Trigonal SnCdZnTe3 from first principles

This crystal was modelled from MgCdZnTe3 (P3m1; itself made from ZnTe by substitution) by replacing Mg by Sn.

Structure relaxed by PBEsol in the program VASP. Also run on that structure: the hybrid HSE06@PBE (GPAW). Relaxed separately: the machine-learned potential PET-OMAD-S.

Computing times, on virtual CPUs of a shared Intel Xeon server
Method | k-points | One run
PBEsol (VASP) | 7×7×3 | not given
HSE06@PBE (GPAW) | 4×4×1 | 80 s on 2 CPUs
PET-OMAD-S | n/a | under 1 s on 1 CPU
One run is the wall time to compute the 6-atom cell from scratch, at fixed geometry with those k-points, plus any analysis of its bands, orbitals and charges, which differs between methods.

A machine-learned potential finds that this structure, once disturbed, distorts and gains at least 61 meV per atom. Spin-orbit coupling is left out of the properties listed below, though the crystal holds Te.

{"space_group": "P3m1 (No. 156)", "abc_angstrom": [4.442, 4.442, 12.261], "angles": [90, 90, 120], "sites": [["Sn", "1b", 0.3333, 0.6667, 0.8443], ["Zn", "1c", 0.6667, 0.3333, 0.1834], ["Cd", "1a", 0, 0, 0.4829], ["Te", "1a", 0, 0, 0.7168], ["Te", "1c", 0.6667, 0.3333, 0.4019], ["Te", "1b", 0.3333, 0.6667, 0.1205]]}

Zn has 4 Te at 2.68 Å; Cd has 4 Te at 2.75 to 2.87 Å; Sn has 4 Te at 3.00 to 3.39 Å.

Band gap (eV): PBEsol gives 0.49, HSE06@PBE gives 0.92
Formation energy (eV/atom): PBEsol gives −0.204, PET-OMAD-S gives −0.221
Volume per atom (Å³): PBEsol gives 34.91, PET-OMAD-S gives 34.89
Harmonic-mean electron mass (m_e): PBEsol gives 0.415
Harmonic-mean hole mass (m_e): PBEsol gives 0.39
Highest TO phonon at Γ (cm⁻¹): PBEsol gives 167, PET-OMAD-S gives 167

In PBEsol the gap is indirect; the valence edge is mainly Te p.

At 0 K, PBEsol finds a vibration that is very soft or unstable.